Relaxed structures: MgSiO3

In MgSiO3, one Mg atom in 6 was replaced by Ge, As or Se. All runs used one cell of 30 atoms, in which the atoms and the lattice relaxed.

Ge substituting for Mg in MgSiO3 (Cmcm), 1 in 6, relaxed in HSE06:
{"group": "Amm2", "cell": {"a": 6.736, "b": 8.092, "c": 9.272}, "sites": [["Ge", "2a", 0, 0, 0.6187], ["Mg", "2b", 0.5, 0, 0.0759], ["Mg", "4d", 0, 0.1685, 0.0915], ["Mg", "4e", 0.5, 0.1688, 0.566], ["O", "2a", 0, 0, 0.2609], ["O", "2b", 0.5, 0, 0.4033], ["O", "4c", 0.1964, 0, 0.9572], ["O", "4c", 0.3059, 0, 0.7107], ["O", "4d", 0, 0.168, 0.7683], ["O", "4e", 0.5, 0.1622, 0.9043], ["O", "8f", 0.2052, 0.1731, 0.4525], ["O", "8f", 0.305, 0.1681, 0.2065], ["Si", "4c", 0.2477, 0, 0.3336], ["Si", "8f", 0.2572, 0.1672, 0.8355]]}

Ge substituting for Mg in MgSiO3 (Cmcm), 1 in 6, relaxed in PBEsol:
{"group": "Amm2", "cell": {"a": 6.75, "b": 8.131, "c": 9.281}, "sites": [["Ge", "2a", 0, 0, 0.6138], ["Mg", "2b", 0.5, 0, 0.0756], ["Mg", "4d", 0, 0.1684, 0.0918], ["Mg", "4e", 0.5, 0.1686, 0.5672], ["O", "2a", 0, 0, 0.2613], ["O", "2b", 0.5, 0, 0.4035], ["O", "4c", 0.1963, 0, 0.9582], ["O", "4c", 0.3063, 0, 0.7094], ["O", "4d", 0, 0.1688, 0.7683], ["O", "4e", 0.5, 0.1624, 0.9042], ["O", "8f", 0.2048, 0.1729, 0.4541], ["O", "8f", 0.3047, 0.1678, 0.2058], ["Si", "4c", 0.2481, 0, 0.3335], ["Si", "8f", 0.2563, 0.167, 0.8352]]}

Ge substituting for Mg in MgSiO3 (Cmcm), 1 in 6, relaxed in r2SCAN:
{"group": "Amm2", "cell": {"a": 6.748, "b": 8.107, "c": 9.283}, "sites": [["Ge", "2a", 0, 0, 0.6194], ["Mg", "2b", 0.5, 0, 0.0765], ["Mg", "4d", 0, 0.169, 0.0909], ["Mg", "4e", 0.5, 0.1687, 0.5667], ["O", "2a", 0, 0, 0.2607], ["O", "2b", 0.5, 0, 0.4034], ["O", "4c", 0.1964, 0, 0.9574], ["O", "4c", 0.3063, 0, 0.7104], ["O", "4d", 0, 0.1681, 0.7684], ["O", "4e", 0.5, 0.1622, 0.9044], ["O", "8f", 0.2052, 0.1732, 0.4526], ["O", "8f", 0.3051, 0.1682, 0.206], ["Si", "4c", 0.2475, 0, 0.3336], ["Si", "8f", 0.2575, 0.1673, 0.8356]]}

Ge substituting for Mg in MgSiO3 (Cmcm), 1 in 6, relaxed in r2SCAN+rVV10:
{"group": "Amm2", "cell": {"a": 6.733, "b": 8.095, "c": 9.252}, "sites": [["Ge", "2a", 0, 0, 0.6182], ["Mg", "2b", 0.5, 0, 0.0767], ["Mg", "4d", 0, 0.1688, 0.0905], ["Mg", "4e", 0.5, 0.1687, 0.5673], ["O", "2a", 0, 0, 0.2608], ["O", "2b", 0.5, 0, 0.4035], ["O", "4c", 0.1961, 0, 0.9578], ["O", "4c", 0.3066, 0, 0.7099], ["O", "4d", 0, 0.1682, 0.7683], ["O", "4e", 0.5, 0.1622, 0.9044], ["O", "8f", 0.205, 0.1733, 0.4531], ["O", "8f", 0.3052, 0.1682, 0.2057], ["Si", "4c", 0.2475, 0, 0.3336], ["Si", "8f", 0.2573, 0.1672, 0.8355]]}

As substituting for Mg in MgSiO3 (Cmcm), 1 in 6, spin-polarized, relaxed in HSE06:
{"group": "Amm2", "cell": {"a": 6.712, "b": 8.077, "c": 9.409}, "sites": [["As", "2a", 0, 0, 0.6199], ["Mg", "2b", 0.5, 0, 0.0712], ["Mg", "4d", 0, 0.1736, 0.0958], ["Mg", "4e", 0.5, 0.1689, 0.5617], ["O", "2a", 0, 0, 0.2596], ["O", "2b", 0.5, 0, 0.3964], ["O", "4c", 0.2035, 0, 0.9601], ["O", "4c", 0.2968, 0, 0.7095], ["O", "4d", 0, 0.1647, 0.7845], ["O", "4e", 0.5, 0.162, 0.9002], ["O", "8f", 0.2097, 0.168, 0.4502], ["O", "8f", 0.3021, 0.1707, 0.2049], ["Si", "4c", 0.2498, 0, 0.3294], ["Si", "8f", 0.255, 0.1681, 0.8376]]}

As substituting for Mg in MgSiO3 (Cmcm), 1 in 6, spin-polarized, relaxed in PBEsol:
{"group": "Amm2", "cell": {"a": 6.734, "b": 8.114, "c": 9.417}, "sites": [["As", "2a", 0, 0, 0.6152], ["Mg", "2b", 0.5, 0, 0.0715], ["Mg", "4d", 0, 0.1736, 0.0958], ["Mg", "4e", 0.5, 0.1687, 0.5632], ["O", "2a", 0, 0, 0.2598], ["O", "2b", 0.5, 0, 0.3967], ["O", "4c", 0.2032, 0, 0.9608], ["O", "4c", 0.2981, 0, 0.7084], ["O", "4d", 0, 0.1663, 0.7841], ["O", "4e", 0.5, 0.1622, 0.9006], ["O", "8f", 0.2095, 0.1676, 0.4515], ["O", "8f", 0.3022, 0.1705, 0.2041], ["Si", "4c", 0.2501, 0, 0.3293], ["Si", "8f", 0.2545, 0.1679, 0.8374]]}

As substituting for Mg in MgSiO3 (Cmcm), 1 in 6, spin-polarized, relaxed in r2SCAN:
{"group": "Amm2", "cell": {"a": 6.723, "b": 8.095, "c": 9.417}, "sites": [["As", "2a", 0, 0, 0.6185], ["Mg", "2b", 0.5, 0, 0.0717], ["Mg", "4d", 0, 0.1739, 0.0955], ["Mg", "4e", 0.5, 0.1688, 0.5627], ["O", "2a", 0, 0, 0.2597], ["O", "2b", 0.5, 0, 0.3965], ["O", "4c", 0.2033, 0, 0.9603], ["O", "4c", 0.2981, 0, 0.7092], ["O", "4d", 0, 0.1655, 0.7844], ["O", "4e", 0.5, 0.1621, 0.9005], ["O", "8f", 0.2098, 0.1681, 0.4503], ["O", "8f", 0.3023, 0.1707, 0.2044], ["Si", "4c", 0.2498, 0, 0.3294], ["Si", "8f", 0.255, 0.1681, 0.8376]]}

As substituting for Mg in MgSiO3 (Cmcm), 1 in 6, spin-polarized, relaxed in r2SCAN+rVV10:
{"group": "Amm2", "cell": {"a": 6.709, "b": 8.081, "c": 9.386}, "sites": [["As", "2a", 0, 0, 0.6174], ["Mg", "2b", 0.5, 0, 0.0723], ["Mg", "4d", 0, 0.1737, 0.0947], ["Mg", "4e", 0.5, 0.1687, 0.5636], ["O", "2a", 0, 0, 0.2596], ["O", "2b", 0.5, 0, 0.3966], ["O", "4c", 0.2028, 0, 0.9607], ["O", "4c", 0.2986, 0, 0.7087], ["O", "4d", 0, 0.1657, 0.7843], ["O", "4e", 0.5, 0.1621, 0.9007], ["O", "8f", 0.2096, 0.1681, 0.4508], ["O", "8f", 0.3026, 0.1707, 0.2041], ["Si", "4c", 0.2499, 0, 0.3294], ["Si", "8f", 0.255, 0.168, 0.8376]]}

Se substituting for Mg in MgSiO3 (Cmcm), 1 in 6, relaxed in HSE06:
30
Lattice="3.9319 4.8125 0.0137 -3.9319 4.8125 -0.0137 0.0245 0 7.5004" pbc="T T T"
Si 1.263 4.727 0.095
O -2.55 5.923 0.3
O 2.645 5.73 0.432
O -0.068 5.827 0.384
Mg -1.337 7.274 1.189
O 0.042 8.771 1.426
O 1.311 3.913 1.879
Se 1.311 7.644 1.879
O -1.353 3.958 2.319
Mg 0.026 2.462 2.555
O -0.024 5.73 3.326
O 2.689 5.827 3.374
O -2.692 5.923 3.431
Si 1.358 4.727 3.663
Si -1.354 4.792 3.874
Si -0.023 0.181 4.24
O 0.124 3.609 4.266
O 2.7 3.706 4.268
O -2.695 3.841 4.41
Mg 0.179 7.013 4.791
O -1.278 5.711 5.481
Mg 1.323 2.591 5.629
O 1.323 5.636 5.629
O -0.009 0.899 5.763
Mg -1.465 2.201 6.453
O -2.523 3.841 6.821
O 2.522 3.609 6.993
O -0.054 3.706 6.99
Si -1.263 4.993 7.005
Si -3.865 4.792 7.357

Se substituting for Mg in MgSiO3 (Cmcm), 1 in 6, relaxed in PBEsol:
30
Lattice="3.9628 4.8116 0.0063 -3.9628 4.8116 -0.0063 0.0109 0 7.4084" pbc="T T T"
Si 1.28 4.735 0.084
O -2.574 5.935 0.33
O -0.061 5.847 0.391
O 2.68 5.75 0.441
Mg -1.34 7.266 1.256
O 0.031 8.777 1.463
O 1.317 3.934 1.854
Se 1.317 7.606 1.854
O -1.359 3.966 2.237
Mg 0.012 2.454 2.444
O -0.045 5.75 3.266
O 2.696 5.847 3.316
O -2.716 5.935 3.364
Si 1.355 4.735 3.624
Si -1.368 4.785 3.815
Si -0.027 0.176 4.15
O 0.106 3.601 4.207
O 2.716 3.694 4.194
O -2.722 3.833 4.35
Mg 0.151 7.02 4.762
O -1.3 5.708 5.423
Mg 1.323 2.562 5.558
O 1.323 5.61 5.558
O -0.017 0.897 5.686
Mg -1.468 2.208 6.348
O -2.558 3.833 6.753
O 2.54 3.601 6.908
O -0.07 3.694 6.922
Si -1.29 4.988 6.959
Si -3.912 4.785 7.288

Se substituting for Mg in MgSiO3 (Cmcm), 1 in 6, relaxed in r2SCAN:
30
Lattice="3.9433 4.8107 0.0132 -3.9433 4.8107 -0.0132 0.0236 0 7.4779" pbc="T T T"
Si 1.268 4.725 0.097
O -2.562 5.928 0.31
O 2.656 5.736 0.434
O -0.068 5.827 0.389
Mg -1.334 7.262 1.217
O 0.034 8.777 1.443
O 1.314 3.916 1.873
Se 1.314 7.634 1.873
O -1.349 3.966 2.29
Mg 0.019 2.451 2.516
O -0.028 5.736 3.313
O 2.697 5.827 3.357
O -2.696 5.928 3.41
Si 1.36 4.725 3.649
Si -1.356 4.79 3.857
Si -0.021 0.179 4.216
O 0.12 3.603 4.248
O 2.709 3.697 4.252
O -2.699 3.839 4.395
Mg 0.172 7.015 4.789
O -1.282 5.709 5.47
Mg 1.326 2.584 5.612
O 1.326 5.632 5.612
O -0.009 0.899 5.741
Mg -1.463 2.205 6.423
O -2.536 3.839 6.803
O 2.532 3.603 6.977
O -0.057 3.697 6.973
Si -1.27 4.99 6.995
Si -3.879 4.79 7.341

Se substituting for Mg in MgSiO3 (Cmcm), 1 in 6, relaxed in r2SCAN+rVV10:
30
Lattice="3.9444 4.7884 0.0115 -3.9444 4.7884 -0.0115 0.0207 0 7.4028" pbc="T T T"
Si 1.271 4.708 0.094
O -2.568 5.908 0.325
O 2.662 5.721 0.434
O -0.067 5.809 0.392
Mg -1.33 7.22 1.252
O 0.031 8.742 1.458
O 1.314 3.911 1.854
Se 1.314 7.587 1.854
O -1.348 3.953 2.239
Mg 0.013 2.432 2.445
O -0.034 5.721 3.274
O 2.695 5.809 3.316
O -2.693 5.908 3.36
Si 1.356 4.708 3.614
Si -1.353 4.765 3.812
Si -0.019 0.176 4.153
O 0.108 3.582 4.201
O 2.708 3.673 4.198
O -2.698 3.817 4.346
Mg 0.158 6.988 4.763
O -1.286 5.681 5.421
Mg 1.324 2.56 5.555
O 1.324 5.59 5.555
O -0.01 0.893 5.678
Mg -1.454 2.2 6.336
O -2.543 3.817 6.742
O 2.54 3.582 6.909
O -0.06 3.673 6.912
Si -1.277 4.964 6.946
Si -3.888 4.765 7.276
